Relaxed structures: C10H12N2O4

In C10H12N2O4, every N atom was replaced by P, As or Sb. Each began in the structure of C10H12N2O4, and the atoms and the lattice relaxed within its symmetry.

C10H12N2O4 (P-1), relaxed in BEEF-vdW (VASP):
{"group": "P-1", "cell": {"a": 5.062, "b": 6.545, "c": 8.59, "alpha": 78.54, "beta": 79.13, "gamma": 87.7}, "sites": [["C", "2i", 0.2765, 0.1044, 0.5676], ["C", "2i", 0.341, 0.4063, 0.3338], ["C", "2i", 0.3459, 0.9086, 0.6477], ["C", "2i", 0.4298, 0.1983, 0.4192], ["C", "2i", 0.4774, 0.3074, 0.8737], ["H", "2i", 0.0708, 0.2721, 0.9385], ["H", "2i", 0.1014, 0.1837, 0.6219], ["H", "2i", 0.1902, 0.3872, 0.2621], ["H", "2i", 0.2256, 0.8391, 0.7627], ["H", "2i", 0.2549, 0.5039, 0.4205], ["H", "2i", 0.2614, 0.0757, 0.0302], ["N", "2i", 0.2494, 0.2244, 0.9697], ["O", "2i", 0.2939, 0.7668, 0.1232], ["O", "2i", 0.427, 0.4878, 0.7736]]}

C10H12N2O4 (P-1), relaxed in r2SCAN+D3(BJ)-ATM (our DFT code):
{"group": "P-1", "cell": {"a": 4.897, "b": 6.281, "c": 8.073, "alpha": 81.84, "beta": 80.31, "gamma": 88.74}, "sites": [["C", "2i", 0.2682, 0.1061, 0.5713], ["C", "2i", 0.339, 0.906, 0.6492], ["C", "2i", 0.341, 0.4161, 0.3391], ["C", "2i", 0.4285, 0.2024, 0.4214], ["C", "2i", 0.478, 0.3048, 0.8764], ["H", "2i", 0.0625, 0.2694, 0.9453], ["H", "2i", 0.086, 0.1871, 0.6285], ["H", "2i", 0.1722, 0.3984, 0.2691], ["H", "2i", 0.2136, 0.8338, 0.7662], ["H", "2i", 0.2632, 0.0708, 0.0385], ["H", "2i", 0.2705, 0.5224, 0.4339], ["N", "2i", 0.2484, 0.2231, 0.9777], ["O", "2i", 0.288, 0.7717, 0.1252], ["O", "2i", 0.426, 0.4861, 0.7768]]}

C10H12P2O4 (P-1), relaxed in r2SCAN+D3(BJ) (our DFT code):
{"group": "P-1", "cell": {"a": 5.49, "b": 6.244, "c": 8.882, "alpha": 88.21, "beta": 74.27, "gamma": 89.88}, "sites": [["C", "2i", 0.2599, 0.0821, 0.5608], ["C", "2i", 0.3296, 0.8923, 0.6229], ["C", "2i", 0.3427, 0.3943, 0.3744], ["C", "2i", 0.4295, 0.1914, 0.4372], ["C", "2i", 0.4958, 0.6663, 0.1823], ["H", "2i", 0.0451, 0.2697, 0.9043], ["H", "2i", 0.072, 0.1453, 0.6095], ["H", "2i", 0.1871, 0.3642, 0.3228], ["H", "2i", 0.1956, 0.8094, 0.719], ["H", "2i", 0.2754, 0.0281, 0.9617], ["H", "2i", 0.2776, 0.5104, 0.4662], ["O", "2i", 0.2905, 0.7503, 0.2137], ["O", "2i", 0.4497, 0.5117, 0.7455], ["P", "2i", 0.2344, 0.2493, 0.9846]]}

C10H12P2O4 (P-1), relaxed in rVV10 (our DFT code):
{"group": "P-1", "cell": {"a": 5.463, "b": 6.271, "c": 8.868, "alpha": 88.35, "beta": 74.01, "gamma": 89.48}, "sites": [["C", "2i", 0.2565, 0.0834, 0.5616], ["C", "2i", 0.3276, 0.8933, 0.6242], ["C", "2i", 0.3398, 0.395, 0.3734], ["C", "2i", 0.4281, 0.1918, 0.4367], ["C", "2i", 0.4981, 0.6679, 0.1778], ["H", "2i", 0.0362, 0.2707, 0.9091], ["H", "2i", 0.0659, 0.1473, 0.6113], ["H", "2i", 0.1827, 0.3656, 0.3213], ["H", "2i", 0.1917, 0.8112, 0.7213], ["H", "2i", 0.2683, 0.0289, 0.9693], ["H", "2i", 0.2744, 0.5129, 0.4656], ["O", "2i", 0.29, 0.7548, 0.2096], ["O", "2i", 0.4481, 0.5123, 0.7491], ["P", "2i", 0.226, 0.2516, 0.9915]]}

C10H12P2O4 (P-1), relaxed in r2SCAN+D3(BJ)-ATM (our DFT code):
{"group": "P-1", "cell": {"a": 5.516, "b": 6.264, "c": 8.911, "alpha": 87.95, "beta": 74.13, "gamma": 89.84}, "sites": [["C", "2i", 0.2609, 0.0818, 0.561], ["C", "2i", 0.3303, 0.8922, 0.6229], ["C", "2i", 0.3433, 0.3937, 0.3747], ["C", "2i", 0.4299, 0.1912, 0.4374], ["C", "2i", 0.4954, 0.6657, 0.1825], ["H", "2i", 0.0471, 0.2698, 0.9043], ["H", "2i", 0.0738, 0.1447, 0.6099], ["H", "2i", 0.1885, 0.3639, 0.3234], ["H", "2i", 0.1968, 0.8092, 0.719], ["H", "2i", 0.2765, 0.0288, 0.9615], ["H", "2i", 0.2781, 0.5089, 0.4663], ["O", "2i", 0.2906, 0.7488, 0.2136], ["O", "2i", 0.4499, 0.5117, 0.7451], ["P", "2i", 0.2355, 0.2493, 0.9842]]}

C10H12As2O4 (P-1), relaxed in rVV10 (our DFT code):
{"group": "P-1", "cell": {"a": 5.637, "b": 6.659, "c": 8.492, "alpha": 82.85, "beta": 71.9, "gamma": 84.84}, "sites": [["As", "2i", 0.2705, 0.7769, 0.0016], ["C", "2i", 0.0372, 0.8552, 0.6243], ["C", "2i", 0.136, 0.1775, 0.4566], ["C", "2i", 0.1717, 0.0304, 0.5817], ["C", "2i", 0.2845, 0.3644, 0.4145], ["C", "2i", 0.3641, 0.6478, 0.2046], ["H", "2i", 0.01, 0.2542, 0.9174], ["H", "2i", 0.0665, 0.7427, 0.7222], ["H", "2i", 0.2429, 0.4536, 0.5213], ["H", "2i", 0.248, 0.9894, 0.0586], ["H", "2i", 0.3041, 0.0546, 0.6469], ["H", "2i", 0.4866, 0.3262, 0.3748], ["O", "2i", 0.2197, 0.4904, 0.2777], ["O", "2i", 0.4613, 0.3059, 0.7541]]}

C10H12As2O4 (P-1), relaxed in BEEF-vdW (VASP):
{"group": "P-1", "cell": {"a": 5.989, "b": 6.94, "c": 8.803, "alpha": 82.63, "beta": 74.07, "gamma": 88.29}, "sites": [["As", "2i", 0.2546, 0.7591, 0.016], ["C", "2i", 0.0465, 0.8595, 0.6147], ["C", "2i", 0.1303, 0.1744, 0.4548], ["C", "2i", 0.1751, 0.0318, 0.5702], ["C", "2i", 0.2737, 0.3584, 0.4121], ["C", "2i", 0.3448, 0.6371, 0.2121], ["H", "2i", 0.0063, 0.2751, 0.9092], ["H", "2i", 0.0839, 0.7514, 0.7043], ["H", "2i", 0.2404, 0.4438, 0.5119], ["H", "2i", 0.2444, 0.9617, 0.0683], ["H", "2i", 0.3099, 0.0561, 0.6265], ["H", "2i", 0.4592, 0.3273, 0.3768], ["O", "2i", 0.2139, 0.4768, 0.2786], ["O", "2i", 0.4933, 0.309, 0.7451]]}

C10H12As2O4 (P-1), relaxed in r2SCAN+D3(BJ)-ATM (our DFT code):
{"group": "P-1", "cell": {"a": 5.693, "b": 6.601, "c": 8.559, "alpha": 82.78, "beta": 72.4, "gamma": 84.54}, "sites": [["As", "2i", 0.2654, 0.773, 0.0099], ["C", "2i", 0.0383, 0.855, 0.6228], ["C", "2i", 0.1339, 0.1769, 0.4563], ["C", "2i", 0.1708, 0.0299, 0.5798], ["C", "2i", 0.2807, 0.3633, 0.4137], ["C", "2i", 0.3557, 0.6459, 0.2091], ["H", "2i", 0.0078, 0.2534, 0.9128], ["H", "2i", 0.0687, 0.7425, 0.7192], ["H", "2i", 0.2411, 0.4539, 0.518], ["H", "2i", 0.249, 0.9859, 0.0609], ["H", "2i", 0.303, 0.0535, 0.6431], ["H", "2i", 0.4788, 0.323, 0.3763], ["O", "2i", 0.2177, 0.4877, 0.2788], ["O", "2i", 0.4761, 0.3059, 0.748]]}

C10H12Sb2O4 (P-1), relaxed in r2SCAN+D3(BJ) (our DFT code):
{"group": "P-1", "cell": {"a": 5.832, "b": 6.082, "c": 9.738, "alpha": 71.86, "beta": 88.37, "gamma": 87.52}, "sites": [["C", "2i", 0.0785, 0.8227, 0.4476], ["C", "2i", 0.112, 0.0404, 0.613], ["C", "2i", 0.192, 0.8616, 0.5613], ["C", "2i", 0.3226, 0.3419, 0.2], ["C", "2i", 0.3948, 0.7064, 0.6228], ["H", "2i", 0.0525, 0.7518, 0.94], ["H", "2i", 0.1389, 0.6849, 0.4053], ["H", "2i", 0.1979, 0.0727, 0.7016], ["H", "2i", 0.2581, 0.9506, 0.1094], ["H", "2i", 0.3471, 0.5253, 0.6629], ["H", "2i", 0.4676, 0.2791, 0.4575], ["O", "2i", 0.2205, 0.4864, 0.2413], ["O", "2i", 0.4827, 0.7692, 0.7425], ["Sb", "2i", 0.2301, 0.2373, 0.0114]]}

C10H12Sb2O4 (P-1), relaxed in rVV10 (our DFT code):
{"group": "P-1", "cell": {"a": 5.797, "b": 6.076, "c": 9.688, "alpha": 72.25, "beta": 87.21, "gamma": 86.35}, "sites": [["C", "2i", 0.081, 0.8178, 0.4485], ["C", "2i", 0.1111, 0.0424, 0.6132], ["C", "2i", 0.1938, 0.8586, 0.5624], ["C", "2i", 0.3191, 0.3483, 0.194], ["C", "2i", 0.3987, 0.7007, 0.6247], ["H", "2i", 0.056, 0.7591, 0.9405], ["H", "2i", 0.1427, 0.6765, 0.4064], ["H", "2i", 0.196, 0.0764, 0.702], ["H", "2i", 0.2743, 0.9508, 0.1021], ["H", "2i", 0.3523, 0.5186, 0.6637], ["H", "2i", 0.4576, 0.2847, 0.4554], ["O", "2i", 0.2092, 0.4926, 0.2373], ["O", "2i", 0.4811, 0.7625, 0.7484], ["Sb", "2i", 0.2316, 0.2394, 0.0019]]}

C10H12Sb2O4 (P-1), relaxed in r2SCAN+D3(BJ)-ATM (our DFT code):
{"group": "P-1", "cell": {"a": 5.843, "b": 6.122, "c": 9.777, "alpha": 71.91, "beta": 88.6, "gamma": 87.49}, "sites": [["C", "2i", 0.0774, 0.8234, 0.4479], ["C", "2i", 0.1126, 0.0398, 0.6126], ["C", "2i", 0.1917, 0.8617, 0.5612], ["C", "2i", 0.3226, 0.3416, 0.2006], ["C", "2i", 0.3941, 0.7069, 0.6227], ["H", "2i", 0.0522, 0.7504, 0.9399], ["H", "2i", 0.1367, 0.6861, 0.4059], ["H", "2i", 0.1989, 0.0716, 0.7009], ["H", "2i", 0.2573, 0.9527, 0.1104], ["H", "2i", 0.3461, 0.5271, 0.6625], ["H", "2i", 0.469, 0.2792, 0.4572], ["O", "2i", 0.2208, 0.4853, 0.2417], ["O", "2i", 0.4828, 0.769, 0.742], ["Sb", "2i", 0.2301, 0.2375, 0.0127]]}

C10H12Sb2O4 (P-1), relaxed in HSE06+D3 (VASP):
{"group": "P-1", "cell": {"a": 5.883, "b": 6.139, "c": 9.847, "alpha": 73.35, "beta": 89.42, "gamma": 87.45}, "sites": [["C", "2i", 0.0726, 0.8222, 0.4477], ["C", "2i", 0.1151, 0.0399, 0.6117], ["C", "2i", 0.1892, 0.8604, 0.5603], ["C", "2i", 0.3277, 0.3426, 0.2028], ["C", "2i", 0.3891, 0.7046, 0.6213], ["H", "2i", 0.0483, 0.7493, 0.9364], ["H", "2i", 0.1281, 0.6844, 0.4049], ["H", "2i", 0.2039, 0.0722, 0.6992], ["H", "2i", 0.2584, 0.9543, 0.1107], ["H", "2i", 0.3387, 0.5279, 0.6585], ["H", "2i", 0.4762, 0.2859, 0.4571], ["O", "2i", 0.2278, 0.489, 0.2425], ["O", "2i", 0.4799, 0.7667, 0.7395], ["Sb", "2i", 0.2312, 0.236, 0.0171]]}
